Monoclinic Y8FeGa2 from first principles

The starting structure is a calculated one from the Alexandria database (agm003528058).

r2SCAN: meta-GGA DFT (our DFT code), gave the structure
HSE06: hybrid DFT (our DFT code), at the r2SCAN geometry
PBEsol: plane-wave DFT (our DFT code), relaxed for itself
MACE-MPA-0: machine-learned potential, relaxed for itself

Computing times, on virtual CPUs of a shared AMD EPYC server
Method | k-points | One run
r2SCAN (our DFT code) | 7×7×5 | 85 s on 2 CPUs
r2SCAN (VASP) | 7×7×5 | not given
PBEsol (our DFT code) | 7×7×5 | 1.7 min on 1 CPU
r2SCAN+rVV10 (our DFT code) | 7×7×5 | 54 s on 2 CPUs
HSE06 (our DFT code) | 7×7×5 | 77 s on 12 CPUs
HSEsol (our DFT code) | 7×7×5 | 68 s on 12 CPUs
MACE-MPA-0 | n/a | under 1 s on 1 CPU
One run is the wall time to compute the 11-atom cell from scratch, at fixed geometry with those k-points, plus any analysis of its bands, orbitals and charges, which differs between methods.

The properties listed below are for a state with no moment on Fe. HSE06 tends to make a metal's bands too wide and its moments too large, so a GGA is often nearer to measurement. The density of states is a broadened average over interpolated bands, and can be 20% or more from the value at the Fermi level itself.

Property | Method and value
Formation energy (eV/atom) | r2SCAN gives −0.186, PBEsol gives −0.212, MACE-MPA-0 gives −0.199
Volume per atom (Å³) | r2SCAN gives 26.33, PBEsol gives 25.08, MACE-MPA-0 gives 26.25
Bulk modulus (GPa) | PBEsol gives 55, MACE-MPA-0 gives 49
Density of states within 0.4 eV of E_F (states/eV per atom) | r2SCAN gives 0.85, HSE06 gives 0.64, PBEsol gives 0.98
Shear modulus (GPa) | PBEsol gives 18, MACE-MPA-0 gives 16
Debye temperature from elasticity (K) | PBEsol gives 205, MACE-MPA-0 gives 196
Highest phonon at Γ (cm⁻¹) | PBEsol gives 197, MACE-MPA-0 gives 158

It has no band gap in r2SCAN, and the states at the Fermi level are mainly Y d. It has none in HSE06 or HSEsol either.

At 0 K, PBEsol finds no imaginary vibration at the zone centre.

Monoclinic, C2/m (No. 12), with a = 18.239 Å, b = 5.001 Å, c = 6.602 Å, β = 105.9°
Fe 2a (0, 0, 0)
Ga 4i (0.3162, 0, 0.258)
Y 4i (0.0876, 0, 0.443), 4i (0.8470, 0, 0.027), 4i (0.2943, 0, 0.683), 4i (0.4763, 0, 0.206)